Relaxed structures: Ga3V3N8

A uniaxial stress strained Ga3V3N8 along [11-20]. Positive strain is tensile. The atoms and the rest of the lattice relaxed, so that the only stress is the imposed one.

Ga3V3N8 (P-6), -1.6% uniaxial strain along [11-20], relaxed in PBEsol:
{"group": "Pm", "cell": {"a": 8.007, "b": 3.142, "c": 8.161, "beta": 119.35}, "sites": [["Ga", "1a", 0.1681, 0, 0.4176], ["Ga", "1a", 0.2433, 0, 0.8338], ["Ga", "1a", 0.5974, 0, 0.7611], ["N", "1a", 0.3259, 0, 0.2921], ["N", "1a", 0.3381, 0, 0.6702], ["N", "1a", 0.7087, 0, 0.0391], ["N", "1a", 0.9631, 0, 0.6592], ["N", "1b", 0.0081, 0.5, 0.3221], ["N", "1b", 0.3019, 0.5, 0.99], ["N", "1b", 0.6609, 0.5, 0.33], ["N", "1b", 0.6918, 0.5, 0.6959], ["V", "1b", 0.397, 0.5, 0.2316], ["V", "1b", 0.7639, 0.5, 0.1692], ["V", "1b", 0.8317, 0.5, 0.588]]}

Ga3V3N8 (P-6), -0.8% uniaxial strain along [11-20], relaxed in PBEsol:
{"group": "Pm", "cell": {"a": 8.072, "b": 3.139, "c": 8.15, "beta": 119.68}, "sites": [["Ga", "1a", 0.1675, 0, 0.4139], ["Ga", "1a", 0.2434, 0, 0.8335], ["Ga", "1a", 0.5935, 0, 0.7589], ["N", "1a", 0.3292, 0, 0.2937], ["N", "1a", 0.3356, 0, 0.6684], ["N", "1a", 0.7066, 0, 0.0381], ["N", "1a", 0.963, 0, 0.6635], ["N", "1b", 0.008, 0.5, 0.3183], ["N", "1b", 0.3046, 0.5, 0.9912], ["N", "1b", 0.6638, 0.5, 0.3317], ["N", "1b", 0.6885, 0.5, 0.6945], ["V", "1b", 0.4011, 0.5, 0.234], ["V", "1b", 0.7637, 0.5, 0.1689], ["V", "1b", 0.8315, 0.5, 0.5916]]}

Ga3V3N8 (P-6), +0.8% uniaxial strain along [11-20], relaxed in PBEsol:
{"group": "Pm", "cell": {"a": 8.123, "b": 3.132, "c": 8.124, "beta": 119.36}, "sites": [["Ga", "1a", 0.4106, 0, 0.2432], ["Ga", "1a", 0.7594, 0, 0.1663], ["Ga", "1a", 0.8319, 0, 0.5863], ["N", "1a", 0.0383, 0, 0.3352], ["N", "1a", 0.2916, 0, 0.963], ["N", "1a", 0.6662, 0, 0.3314], ["N", "1a", 0.6669, 0, 0.703], ["N", "1b", 0.3156, 0.5, 0.3089], ["N", "1b", 0.3344, 0.5, 0.6692], ["N", "1b", 0.6961, 0.5, 0.0074], ["N", "1b", 0.9909, 0.5, 0.6825], ["V", "1b", 0.1699, 0.5, 0.4087], ["V", "1b", 0.2331, 0.5, 0.8312], ["V", "1b", 0.5951, 0.5, 0.7636]]}

Ga3V3N8 (P-6), +1.6% uniaxial strain along [11-20], relaxed in PBEsol:
{"group": "Pm", "cell": {"a": 8.108, "b": 3.128, "c": 8.112, "beta": 118.71}, "sites": [["Ga", "1a", 0.4108, 0, 0.243], ["Ga", "1a", 0.762, 0, 0.1657], ["Ga", "1a", 0.8309, 0, 0.583], ["N", "1a", 0.0393, 0, 0.3379], ["N", "1a", 0.2881, 0, 0.9631], ["N", "1a", 0.6658, 0, 0.3296], ["N", "1a", 0.6663, 0, 0.7015], ["N", "1b", 0.3164, 0.5, 0.3107], ["N", "1b", 0.3353, 0.5, 0.6716], ["N", "1b", 0.699, 0.5, 0.0071], ["N", "1b", 0.9897, 0.5, 0.6799], ["V", "1b", 0.171, 0.5, 0.4121], ["V", "1b", 0.23, 0.5, 0.8311], ["V", "1b", 0.5954, 0.5, 0.7637]]}

Ga3V3N8 (P-6), +1.6% uniaxial strain along [11-20], other dimensions held, relaxed in PBEsol:
{"group": "Pm", "cell": {"a": 8.17, "b": 3.135, "c": 8.17, "beta": 119.21}, "sites": [["Ga", "1a", 0.4111, 0, 0.2419], ["Ga", "1a", 0.761, 0, 0.1678], ["Ga", "1a", 0.8302, 0, 0.5857], ["N", "1a", 0.04, 0, 0.3356], ["N", "1a", 0.2899, 0, 0.9614], ["N", "1a", 0.6663, 0, 0.3314], ["N", "1a", 0.6666, 0, 0.7043], ["N", "1b", 0.3166, 0.5, 0.309], ["N", "1b", 0.3344, 0.5, 0.6693], ["N", "1b", 0.6961, 0.5, 0.0082], ["N", "1b", 0.99, 0.5, 0.6816], ["V", "1b", 0.1718, 0.5, 0.4091], ["V", "1b", 0.2311, 0.5, 0.8294], ["V", "1b", 0.5949, 0.5, 0.7653]]}
